Relaxed structures: Si3N4

In Si3N4, every N atom was replaced by P, As or Sb. Each began in the structure of Si3N4, and the atoms and the lattice relaxed within its symmetry.

Si3P4 (P63/m), unstable to distortion according to a learned potential, relaxed in PBE (GPAW):
{"group": "P6_3/m", "cell": {"a": 9.799, "c": 3.686}, "sites": [["P", "2d", "1/3", "2/3", 0.75], ["P", "6h", 0.0267, 0.3708, 0.25], ["Si", "6h", 0.1746, 0.4027, 0.75]]}
